Relaxed structures: BeO

Biaxial strain was applied to BeO in the (11-20) plane. Positive strain is tensile. The atoms and the rest of the lattice relaxed, so that the only stress is the imposed one.

BeO (P63mc), -1.5% biaxial strain in the (11-20) plane, relaxed in r2SCAN (VASP):
{"group": "Cmc2_1", "cell": {"a": 2.715, "b": 4.597, "c": 4.31}, "sites": [["Be", "4a", 0, 0.3331, 0.0005], ["O", "4a", 0, 0.3314, 0.6215]]}

BeO (P63mc), -1.5% biaxial strain in the (11-20) plane, relaxed in PBEsol (Quantum ESPRESSO):
{"group": "Cmc2_1", "cell": {"a": 2.711, "b": 4.587, "c": 4.3}, "sites": [["Be", "4a", 0, 0.333, 0.0006], ["O", "4a", 0, 0.3313, 0.6214]]}

BeO (P63mc), -1.5% biaxial strain in the (11-20) plane, relaxed in LDA (GPAW):
{"group": "Cmc2_1", "cell": {"a": 2.703, "b": 4.573, "c": 4.289}, "sites": [["Be", "4a", 0, 0.3329, 0.0005], ["O", "4a", 0, 0.3312, 0.6215]]}

BeO (P63mc), -1.5% biaxial strain in the (11-20) plane, relaxed in SCAN (VASP):
{"group": "Cmc2_1", "cell": {"a": 2.707, "b": 4.583, "c": 4.296}, "sites": [["Be", "4a", 0, 0.333, 0.0005], ["O", "4a", 0, 0.3314, 0.6215]]}

BeO (P63mc), -0.75% biaxial strain in the (11-20) plane, relaxed in r2SCAN (VASP):
{"group": "Cmc2_1", "cell": {"a": 2.704, "b": 4.632, "c": 4.343}, "sites": [["Be", "4a", 0, 0.3333, 0.0002], ["O", "4a", 0, 0.3324, 0.6218]]}

BeO (P63mc), -0.75% biaxial strain in the (11-20) plane, relaxed in PBEsol (Quantum ESPRESSO):
{"group": "Cmc2_1", "cell": {"a": 2.699, "b": 4.622, "c": 4.333}, "sites": [["Be", "4a", 0, 0.3331, 0.0002], ["O", "4a", 0, 0.3324, 0.6218]]}

BeO (P63mc), -0.75% biaxial strain in the (11-20) plane, relaxed in LDA (GPAW):
{"group": "Cmc2_1", "cell": {"a": 2.691, "b": 4.608, "c": 4.322}, "sites": [["Be", "4a", 0, 0.3331, 0.0001], ["O", "4a", 0, 0.3323, 0.6219]]}

BeO (P63mc), -0.75% biaxial strain in the (11-20) plane, relaxed in SCAN (VASP):
{"group": "Cmc2_1", "cell": {"a": 2.696, "b": 4.618, "c": 4.329}, "sites": [["Be", "4a", 0, 0.3332, 0.0001], ["O", "4a", 0, 0.3324, 0.6219]]}

BeO (P63mc), +0.75% biaxial strain in the (11-20) plane, relaxed in r2SCAN (VASP):
{"group": "Cmc2_1", "cell": {"a": 2.686, "b": 4.702, "c": 4.409}, "sites": [["Be", "4a", 0, 0.3334, 0.4997], ["O", "4a", 0, 0.3341, 0.1223]]}

BeO (P63mc), +0.75% biaxial strain in the (11-20) plane, relaxed in PBEsol (Quantum ESPRESSO):
{"group": "Cmc2_1", "cell": {"a": 2.679, "b": 4.692, "c": 4.398}, "sites": [["Be", "4a", 0, 0.3335, 0.4996], ["O", "4a", 0, 0.3342, 0.1224]]}

BeO (P63mc), +0.75% biaxial strain in the (11-20) plane, relaxed in LDA (GPAW):
{"group": "Cmc2_1", "cell": {"a": 2.67, "b": 4.677, "c": 4.387}, "sites": [["Be", "4a", 0, 0.3335, 0.4995], ["O", "4a", 0, 0.3342, 0.1225]]}

BeO (P63mc), +0.75% biaxial strain in the (11-20) plane, relaxed in SCAN (VASP):
{"group": "Cmc2_1", "cell": {"a": 2.677, "b": 4.687, "c": 4.394}, "sites": [["Be", "4a", 0, 0.3334, 0.4997], ["O", "4a", 0, 0.3341, 0.1223]]}

BeO (P63mc), +1.5% biaxial strain in the (11-20) plane, relaxed in r2SCAN (VASP):
{"group": "Cmc2_1", "cell": {"a": 2.677, "b": 4.737, "c": 4.442}, "sites": [["Be", "4a", 0, 0.3334, 0.4996], ["O", "4a", 0, 0.3348, 0.1224]]}

BeO (P63mc), +1.5% biaxial strain in the (11-20) plane, relaxed in PBEsol (Quantum ESPRESSO):
{"group": "Cmc2_1", "cell": {"a": 2.671, "b": 4.727, "c": 4.431}, "sites": [["Be", "4a", 0, 0.3336, 0.4994], ["O", "4a", 0, 0.335, 0.1226]]}

BeO (P63mc), +1.5% biaxial strain in the (11-20) plane, relaxed in LDA (GPAW):
{"group": "Cmc2_1", "cell": {"a": 2.661, "b": 4.712, "c": 4.42}, "sites": [["Be", "4a", 0, 0.3336, 0.4992], ["O", "4a", 0, 0.335, 0.1228]]}

BeO (P63mc), +1.5% biaxial strain in the (11-20) plane, relaxed in SCAN (VASP):
{"group": "Cmc2_1", "cell": {"a": 2.669, "b": 4.722, "c": 4.427}, "sites": [["Be", "4a", 0, 0.3334, 0.4996], ["O", "4a", 0, 0.3348, 0.1224]]}

BeO (P63mc), +1.5% biaxial strain in the (11-20) plane, other dimensions held, relaxed in r2SCAN (VASP):
{"group": "Cmc2_1", "cell": {"a": 2.694, "b": 4.737, "c": 4.442}, "sites": [["Be", "4a", 0, 0.3333, 0.4998], ["O", "4a", 0, 0.3344, 0.1222]]}

BeO (P63mc), +1.5% biaxial strain in the (11-20) plane, other dimensions held, relaxed in PBEsol (Quantum ESPRESSO):
{"group": "Cmc2_1", "cell": {"a": 2.689, "b": 4.727, "c": 4.431}, "sites": [["Be", "4a", 0, 0.3335, 0.4996], ["O", "4a", 0, 0.3344, 0.1224]]}

BeO (P63mc), +1.5% biaxial strain in the (11-20) plane, other dimensions held, relaxed in LDA (GPAW):
{"group": "Cmc2_1", "cell": {"a": 2.68, "b": 4.712, "c": 4.42}, "sites": [["Be", "4a", 0, 0.3335, 0.4994], ["O", "4a", 0, 0.3345, 0.1226]]}

BeO (P63mc), +1.5% biaxial strain in the (11-20) plane, other dimensions held, relaxed in SCAN (VASP):
{"group": "Cmc2_1", "cell": {"a": 2.686, "b": 4.722, "c": 4.427}, "sites": [["Be", "4a", 0, 0.3334, 0.4997], ["O", "4a", 0, 0.3344, 0.1223]]}
